InGa6Sb7 (R3)

InGa6Sb7 was derived from InGa6P7 (R3; itself made from GaP by substitution) by replacing P by Sb.

Method
The geometry is from HSE06 (our DFT code, 420 eV cutoff) under symmetry constraints. Single-point runs followed with r2SCAN+SOC (our DFT code). Values from r2SCAN (our DFT code) follow a separate relaxation.

Computing times, on virtual CPUs of a shared AMD EPYC server
Method | k-points | One run
HSE06 (our DFT code) | 4×4×4 | 2 min on 6 CPUs
r2SCAN (our DFT code) | 4×4×4 | 2.3 min on 1 CPU
r2SCAN+SOC (our DFT code) | 4×4×4 | 70 s on 4 CPUs
TM (VASP) | 4×4×4 | not given
HISS (our DFT code) | 3×3×3 | 2 min on 2 CPUs
One run is the wall time to compute the 14-atom cell from scratch, at fixed geometry with those k-points, plus any analysis of its bands, orbitals and charges, which differs between methods. Semilocal runs correct the energies, forces and stresses of HISS (our DFT code) for a coarse k-mesh, and a single run's time leaves them out.

Structure
data_InGa6Sb7
_symmetry_space_group_name_H-M 'R3'
_symmetry_Int_Tables_number 146
_cell_length_a 11.591
_cell_length_b 11.591
_cell_length_c 10.732
_cell_angle_alpha 90
_cell_angle_beta 90
_cell_angle_gamma 120
loop_
_atom_site_label
_atom_site_fract_x
_atom_site_fract_y
_atom_site_fract_z
Sb1 0.469 0.0841 0.1366
Sb2 0.1921 0.2384 0.1291
Sb3 0 0 0.4529
Ga1 0.2378 0.0462 0.0509
Ga2 0.0961 0.6206 0.0442
In1 0 0 0.7148

Properties
Property | Method and value
Band gap (eV) | HSE06 gives 0.63, r2SCAN gives 0.33, r2SCAN+SOC gives 0.10
Formation energy (eV/atom) | HSE06 gives −0.242, r2SCAN gives −0.230
Volume per atom (Å³) | HSE06 gives 29.73, r2SCAN gives 29.66
Harmonic-mean electron mass (m_e) | HSE06 gives 0.031, r2SCAN gives 0.019
Harmonic-mean hole mass (m_e) | HSE06 gives 0.07, r2SCAN gives 0.05

The hybrid HISS in our DFT code disagrees on the band gap, giving 0.95 eV. The machine-learned potential MACE-MPA-0+D3(BJ) disagrees on the formation energy, giving −0.099 eV/atom.

Experiment
The measured band gap is 0.549 eV (Teng et al., n.d.; one of 2 reports; on samples of about this composition whose sites are disordered), while HSE06 gives 0.63 eV.